Computed properties of Fe8Co4GaGe3 (P-43m)

This crystal was modelled from Fe2CoGe (F-43m) by replacing 25% of the Ge by Si in an ordered pattern, then replacing Si by Ga.

We optimised the atoms and lattice with plane-wave r2SCAN in our DFT code, keeping the symmetry. For comparison we relaxed it with the hybrid HSE06 (our DFT code), PBEsol (our DFT code) and the machine-learned potential SevenNet-l3i5.

Computing times, on virtual CPUs of a shared AMD EPYC server
Method | k-points | One run
r2SCAN (our DFT code) | 6×6×6 | 3.2 min on 1 CPU
PBEsol (our DFT code) | 6×6×6 | 1.8 min on 1 CPU
r2SCAN (our DFT code, second run) | 6×6×6 | 66 s on 2 CPUs
r2SCAN-L (VASP) | 6×6×6 | not given
HSE06 (our DFT code) | 6×6×6 | 2.6 min on 16 CPUs
HISS (our DFT code) | 6×6×6 | 3.9 min on 16 CPUs
SevenNet-l3i5 | n/a | under 1 s on 1 CPU
PBEsol+DMFT (w2dynamics) | 8×8×8 | not given
One run is the wall time to compute the 16-atom cell from scratch, at fixed geometry with those k-points, plus any analysis of its bands, orbitals and charges, which differs between methods. DMFT's k-points and times are for primitive cells, which can have fewer atoms, and one run covers its bands and all the iterations of its loop.

r2SCAN tends to overstate a metal's moments. HSE06 tends to make a metal's bands too wide and its moments too large, so a GGA is often nearer to measurement. The density of states is a broadened average over interpolated bands, and can be 20% or more from the value at the Fermi level itself. The spins were started parallel, and another order may lie lower.

data_Fe8Co4GaGe3
_symmetry_space_group_name_H-M 'P-43m'
_symmetry_Int_Tables_number 215
_cell_length_a 5.704
_cell_length_b 5.704
_cell_length_c 5.704
_cell_angle_alpha 90
_cell_angle_beta 90
_cell_angle_gamma 90
loop_
_atom_site_label
_atom_site_fract_x
_atom_site_fract_y
_atom_site_fract_z
Fe1 0.2508 0.2508 0.7492
Fe2 0.5 0.5 0.5
Fe3 0 0 0.5
Co1 0.2516 0.2516 0.2516
Ga1 0 0 0
Ge1 0 0.5 0.5

Property | r2SCAN | HSE06 | PBEsol | SevenNet-l3i5
Formation energy (eV/atom) | −0.109 | −0.127 | −0.195 | −0.176
Spin moment per atom (μB) | 1.52 | 1.78 | 1.21 | n/a
Volume per atom (Å³) | 11.60 | 12.23 | 11.15 | 11.74
Bulk modulus (GPa) | 180 | n/a | 222 | 141
Density of states within 0.4 eV of E_F (states/eV per atom) | 0.67 | 0.36 | 0.67 | n/a
Shear modulus (GPa) | 77 | n/a | 79 | 28

It has no band gap in r2SCAN, and the states at the Fermi level are mainly Fe d and Co d. It has none in HSE06 or HISS either. Dynamical mean-field theory (PBEsol+DMFT in w2dynamics; U = 7.3 eV and J = 0.88 eV on Co d; U = 6.6 eV and J = 0.82 eV on Fe d) describes the paramagnet at 600 K. Such results depend on U and J. The paramagnet is a bad metal, in which d electrons of Fe scatter too strongly to form quasiparticles, so it has no mass enhancement. It has unscreened d moments of up to 2.5 μB.

At 0 K, PBEsol finds no imaginary vibration at the zone centre.